Relaxed structures: AuSn4Sb3

One point defect at a time was put into AuSn4Sb3: Au-on-Sn antisite (site 1 of 3); Sn vacancy (site 2 of 3); Sn-on-Au antisite. The perfect cell has 32 atoms. Its lattice was held, and the atoms relaxed.

AuSn4Sb3 (Pmn21), relaxed in PBEsol:
{"group": "Pmn2_1", "cell": {"a": 9.171, "b": 7.953, "c": 7.554}, "sites": [["Au", "2a", 0, 0.1651, 0.9994], ["Sb", "2a", 0, 0.8178, 0.5046], ["Sb", "4b", 0.2482, 0.3351, 0.5079], ["Sn", "2a", 0, 0.1543, 0.6515], ["Sn", "2a", 0, 0.856, 0.1229], ["Sn", "4b", 0.2287, 0.3221, 0.1259]]}

A neutral Au-on-Sn antisite (site 1 of 3) in AuSn4Sb3 (Pmn21), 32-atom cell, relaxed in PBEsol:
32
Lattice="0 -7.9526 -7.5543 0 7.9526 -7.5543 9.1711 0 7.5543" pbc="T T T"
Sb 0 1.406 -11.407
Sn 2.488 2.507 -10.385
Sn 0 -1.22 -10.199
Au 0 -1.322 -7.56
Au 0 6.652 -7.623
Sb 2.346 -5.191 -7.506
Sb 4.481 -1.441 -7.531
Sb 2.27 2.585 -7.491
Sn 0 -6.749 -6.791
Sn 7.026 -2.571 -6.771
Sn 2.145 5.381 -6.771
Sn 2.042 -2.539 -6.393
Sn 0 1.092 -6.44
Sn 4.594 1.229 -6.382
Sb 6.933 -2.615 -3.845
Sb 2.238 5.338 -3.845
Au 4.629 -6.665 -3.744
Au 4.542 1.287 -3.744
Sb 2.177 -2.666 -3.471
Sb 0 1.374 -3.525
Sb 6.994 5.286 -3.471
Au 0 -1.207 -2.977
Sn 6.694 -5.307 -2.853
Sn 4.59 -1.196 -2.878
Sn 2.477 2.645 -2.853
Sn 4.581 6.757 -2.878
Sn 6.683 2.507 -2.831
Sb 6.825 -5.191 0.048
Sb 4.69 -1.441 0.023
Sb 6.901 2.585 0.063
Sn 7.129 -2.539 1.161
Sn 4.577 1.229 1.172

A neutral Sn-on-Au antisite in AuSn4Sb3 (Pmn21), 32-atom cell, relaxed in PBEsol:
32
Lattice="0 -7.9526 -7.5543 0 7.9526 -7.5543 9.1711 0 7.5543" pbc="T T T"
Sn 2.194 0.911 -9.452
Sn 0.045 6.684 -7.813
Sb 2.348 -5.099 -7.676
Sb 4.441 -1.235 -7.674
Au 0.279 -1.015 -7.648
Sb 2.36 2.785 -7.254
Sn 0.07 -6.572 -6.685
Sn 6.852 -2.499 -6.7
Sn 2.353 5.565 -6.535
Sn 0.045 1.301 -6.352
Sn 2.129 -2.539 -6.322
Sn 4.706 1.326 -6.271
Sb 6.696 -2.631 -3.819
Sb 9.148 1.508 -3.756
Sb 7.027 5.348 -3.756
Au 4.072 -6.203 -3.745
Sb 2.605 -3.864 -3.679
Sb 2.257 5.557 -3.669
Au 4.483 1.102 -3.633
Sn 0.509 -1.48 -3.152
Sn 4.161 -1.462 -2.988
Sn 2.442 2.698 -3.02
Sn 4.727 7.09 -3.039
Sn 6.496 -5.393 -2.911
Sn 6.574 2.583 -2.893
Sn 8.917 -1.2 -2.71
Sb 4.746 -1.277 -0.084
Sb 6.876 -5.164 -0.018
Sb 6.91 2.706 0.035
Sn 7.322 -2.412 0.877
Sn 4.519 1.402 1.163
Sb 9.066 1.415 4.068
